Relaxed structures: SrAg2S2

In SrAg2S2, every Ag atom was replaced by Na, Cu or Au. Each began in the structure of SrAg2S2, and the atoms and the lattice relaxed within its symmetry.

SrAg2S2 (P-3m1), relaxed in MS0 (VASP):
{"group": "P-3m1", "cell": {"a": 4.291, "c": 7.03}, "sites": [["Ag", "2d", "1/3", "2/3", 0.3824], ["S", "2d", "1/3", "2/3", 0.7595], ["Sr", "1a", 0, 0, 0]]}

SrNa2S2 (P-3m1), relaxed in MS0 (VASP):
{"group": "P-3m1", "cell": {"a": 4.424, "c": 7.241}, "sites": [["Na", "2d", "1/3", "2/3", 0.3742], ["S", "2d", "1/3", "2/3", 0.7649], ["Sr", "1a", 0, 0, 0]]}

SrCu2S2 (P-3m1), relaxed in r2SCAN (VASP):
{"group": "P-3m1", "cell": {"a": 3.979, "c": 6.766}, "sites": [["Cu", "2d", "1/3", "2/3", 0.3741], ["S", "2d", "1/3", "2/3", 0.7267], ["Sr", "1a", 0, 0, 0]]}

SrCu2S2 (P-3m1), relaxed in PBEsol (VASP):
{"group": "P-3m1", "cell": {"a": 3.928, "c": 6.698}, "sites": [["Cu", "2d", "1/3", "2/3", 0.3736], ["S", "2d", "1/3", "2/3", 0.7261], ["Sr", "1a", 0, 0, 0]]}

SrCu2S2 (P-3m1), relaxed in MS0 (VASP):
{"group": "P-3m1", "cell": {"a": 3.973, "c": 6.779}, "sites": [["Cu", "2d", "1/3", "2/3", 0.3841], ["S", "2d", "1/3", "2/3", 0.728], ["Sr", "1a", 0, 0, 0]]}

SrAu2S2 (P-3m1), unstable to distortion according to a learned potential, relaxed in PBEsol (VASP):
{"group": "P-3m1", "cell": {"a": 4.23, "c": 7.085}, "sites": [["Au", "2d", "1/3", "2/3", 0.3068], ["S", "2d", "1/3", "2/3", 0.7372], ["Sr", "1a", 0, 0, 0]]}

SrAu2S2 (P-3m1), unstable to distortion according to a learned potential, relaxed in MS0 (VASP):
{"group": "P-3m1", "cell": {"a": 4.245, "c": 7.546}, "sites": [["Au", "2d", "1/3", "2/3", 0.2876], ["S", "2d", "1/3", "2/3", 0.7406], ["Sr", "1a", 0, 0, 0]]}

SrNa2S2 (P-3m1), held on the lattice of SrAg2S2, relaxed in r2SCAN (VASP):
{"group": "P-3m1", "cell": {"a": 4.284, "c": 7.019}, "sites": [["Na", "2d", "1/3", "2/3", 0.3741], ["S", "2d", "1/3", "2/3", 0.7651], ["Sr", "1a", 0, 0, 0]]}

SrNa2S2 (P-3m1), held on the lattice of SrAg2S2, relaxed in PBEsol (VASP):
{"group": "P-3m1", "cell": {"a": 4.222, "c": 6.894}, "sites": [["Na", "2d", "1/3", "2/3", 0.3752], ["S", "2d", "1/3", "2/3", 0.7683], ["Sr", "1a", 0, 0, 0]]}

SrNa2S2 (P-3m1), held on the lattice of SrAg2S2, relaxed in MS0 (VASP):
{"group": "P-3m1", "cell": {"a": 4.291, "c": 7.03}, "sites": [["Na", "2d", "1/3", "2/3", 0.3748], ["S", "2d", "1/3", "2/3", 0.7638], ["Sr", "1a", 0, 0, 0]]}
